Relaxed structures: NbB2

In NbB2, a fraction x of the Nb atoms was replaced by Mo. Every composition used one cell of 9 atoms with 3 of these sites, and the atoms and the lattice relaxed.

NbB2 (P6/mmm), relaxed in vdW-DF-C09 (SIESTA):
{"group": "P6/mmm", "cell": {"a": 3.108, "c": 3.295}, "sites": [["B", "2d", "1/3", "2/3", 0.5], ["Nb", "1a", 0, 0, 0]]}

Nb2MoB6 (R-3m), relaxed in PBE (GPAW):
{"group": "R-3m", "cell": {"a": 5.334, "c": 9.98}, "sites": [["B", "18g", 0, 0.3352, 0.5], ["Mo", "3a", 0, 0, 0], ["Nb", "6c", 0, 0, 0.3382]]}

Nb2MoB6 (R-3m), relaxed in r2SCAN (GPAW):
{"group": "R-3m", "cell": {"a": 5.319, "c": 10.002}, "sites": [["B", "18g", 0, 0.3355, 0.5], ["Mo", "3a", 0, 0, 0], ["Nb", "6c", 0, 0, 0.3397]]}

Nb2MoB6 (R-3m), relaxed in vdW-DF-C09 (SIESTA):
{"group": "R-3m", "cell": {"a": 5.345, "c": 9.867}, "sites": [["B", "18g", 0, 0.3348, 0.5], ["Mo", "3a", 0, 0, 0], ["Nb", "6c", 0, 0, 0.3377]]}

NbMo2B6 (R-3m), relaxed in PBE (GPAW):
{"group": "R-3m", "cell": {"a": 5.311, "c": 9.914}, "sites": [["B", "18g", 0, 0.3289, 0.5], ["Mo", "6c", 0, 0, 0.3211], ["Nb", "3a", 0, 0, 0]]}

NbMo2B6 (R-3m), relaxed in r2SCAN (GPAW):
{"group": "R-3m", "cell": {"a": 5.301, "c": 9.905}, "sites": [["B", "18g", 0, 0.3287, 0.5], ["Mo", "6c", 0, 0, 0.3194], ["Nb", "3a", 0, 0, 0]]}
